Orthorhombic RuRh4Ni from first principles

This crystal was built from RuCo4Ni (Amm2; itself made from Co by substitution) by replacing Co by Rh.

PBEsol: plane-wave DFT (VASP), gave the structure
SevenNet-l3i5: machine-learned potential, relaxed for itself
r2SCAN: meta-GGA DFT (VASP), at the PBEsol geometry
MVS: meta-GGA DFT (VASP), at the PBEsol geometry

Computing times, on virtual CPUs of a shared Intel Xeon server
Method | k-points | One run
PBEsol (VASP) | 15×10×15 | 5.6 min on 16 CPUs
r2SCAN (VASP) | 15×10×15 | 13 min on 16 CPUs
MVS (VASP) | 15×10×15 | 28 min on 16 CPUs
SevenNet-l3i5 | n/a | under 1 s on 1 CPU
One run is the wall time to compute the 6-atom cell from scratch, at fixed geometry with those k-points, plus any analysis of its bands, orbitals and charges, which differs between methods.

MVS is the meta-GGA “made very simple”, a forerunner of SCAN. The density of states is a broadened average over interpolated bands, and can be 20% or more from the value at the Fermi level itself. The spins were started parallel, and another order may lie lower.

Property | Method and value
Formation energy (eV/atom) | PBEsol gives 0.052, SevenNet-l3i5 gives 0.045
Spin moment per atom (μB) | PBEsol gives 0.06, r2SCAN gives 0.24, MVS gives 0.39
Volume per atom (Å³) | PBEsol gives 13.05, SevenNet-l3i5 gives 13.84
Bulk modulus (GPa) | SevenNet-l3i5 gives 238
Density of states at E_F (states/eV per atom) | PBEsol gives 1.53, r2SCAN gives 1.33, MVS gives 1.40

It has no band gap in PBEsol, and the states at the Fermi level are mainly Rh d and Ni d.

At 0 K, SevenNet-l3i5 finds no imaginary vibration in a supercell of 48 atoms. In PBEsol it is unstable against its elements.

The crystal is orthorhombic (Amm2). Its primitive cell in POSCAR format:
RuRh4Ni
1.0
0 -2.6737 0
4.2636 0 0
0 1.3368 6.8682
Rh Ni Ru
4 1 1
Direct
0.8858 0 0.7716
0.4441 0.5 0.8881
0.2242 0 0.4484
0.5563 0 0.1125
0.7762 0.5 0.5523
0.1135 0.5 0.227